Monoclinic Zn2Ge3 from first principles

Zn2Ge3 was built from Mg2C3 (C2/m) by replacing C by Ge, then replacing Mg by Zn.

How was it computed?
Quantum ESPRESSO relaxed the cell in PBEsol, with GBRV 1.5 ultrasoft PBEsol pseudopotentials, cutoffs of 45 Ry for the orbitals and 360 Ry for the density, and Gaussian smearing of 0.1 eV. A copy was also relaxed with the hybrid HSE06 (our DFT code), the machine-learned potential PET-OMat-S and r2SCAN (our DFT code).

Computing times, on virtual CPUs of a shared Intel Xeon server
Method | k-points | One run
PBEsol (Quantum ESPRESSO) | 12×12×5 | not given
TM (VASP) | 12×12×5 | not given
r2SCAN (our DFT code) | 12×12×5 | 1.7 min on 1 CPU
HSE06 (our DFT code) | 10×10×4 | 3.2 min on 8 CPUs
HSE12s (our DFT code) | 10×10×4 | 2.6 min on 12 CPUs
PET-OMat-S | n/a | under 1 s on 1 CPU
One run is the wall time to compute the 5-atom cell from scratch, at fixed geometry with those k-points, plus any analysis of its bands, orbitals and charges, which differs between methods.

The cell's proportions changed by 70% as it relaxed. HSE06 tends to make a metal's bands too wide and its moments too large, so a GGA is often nearer to measurement. The density of states is a broadened average over interpolated bands, and can be 20% or more from the value at the Fermi level itself.

Where are the atoms?
{"space_group": "C2/m (No. 12)", "abc_angstrom": [5.671, 4.782, 6.329], "angles": [90, 90.93, 90], "sites": [["Ge", "2a", 0, 0, 0], ["Ge", "4i", 0.1996, 0, 0.407], ["Zn", "4i", 0.5926, 0, 0.194]]}

What does the calculation predict?
Method | Formation energy (eV/atom) | Volume per atom (Å³) | Bulk modulus (GPa) | Density of states at E_F (states/eV per atom)
PBEsol | 0.190 | 17.16 | n/a | 0.37
HSE06 | 0.284 | 17.91 | n/a | 0.33
PET-OMat-S | 0.204 | 18.43 | 61 | n/a
r2SCAN | 0.310 | 17.60 | 73 | 0.37

It has no band gap in PBEsol. It has none in HSE06 or HSE12s either.

What is known of its stability?
At 0 K, PET-OMat-S finds a vibration that is very soft or unstable. In PBEsol it is unstable against its elements.